Trigonal ZrMoCN from first principles

The starting structure is that of NbN (Fm-3m), with half of the N replaced by C and Nb replaced by equal parts of Zr and Mo in one ordered arrangement.

We optimised the atoms and lattice with plane-wave PBE in VASP, keeping the symmetry. For comparison we relaxed it with the machine-learned potential SevenNet-l3i5.

Computing times, on virtual CPUs of a shared server
Method | k-points | One run
PBE (VASP) | 15×15×15 | 2.8 min on 1 CPU
SevenNet-l3i5 | n/a | under 1 s on 1 CPU
One run is the wall time to compute the 4-atom cell from scratch, at fixed geometry with those k-points, plus any analysis of its bands, orbitals and charges, which differs between methods.

A machine-learned potential finds that this structure, once disturbed, distorts and gains at least 23 meV per atom. The density of states is a broadened average over interpolated bands, and can be 20% or more from the value at the Fermi level itself. The formation energy's elemental references include diamond-cubic C. The Fermi velocity is from interpolated bands, which at times puts it 10 to 20% too low.

The crystal is trigonal (R3m). Its primitive cell in JSON:
{"lattice_angstrom": [[3.1868, 0.0, 0.0], [-1.5934, -2.7599, 0.0], [0.0, 1.8399, -5.1749]], "species": ["C", "N", "Zr", "Mo"], "fractional": [[0.495, 0.99, 0.485], [0.0011, 0.0022, 0.0033], [0.248, 0.4961, 0.7441], [0.7559, 0.5117, 0.2676]]}

Property | PBE | SevenNet-l3i5
Formation energy (eV/atom) | −0.742 | −0.671
Volume per atom (Å³) | 11.38 | 11.49
Bulk modulus (GPa) | n/a | 304
Density of states at E_F (states/eV per atom) | 0.39 | n/a
Mean Fermi velocity (10⁵ m/s) | 4.8 | n/a

It has no band gap in PBE, and the states at the Fermi level are mainly Mo d.

At 0 K, SevenNet-l3i5 finds a vibration that is very soft or unstable.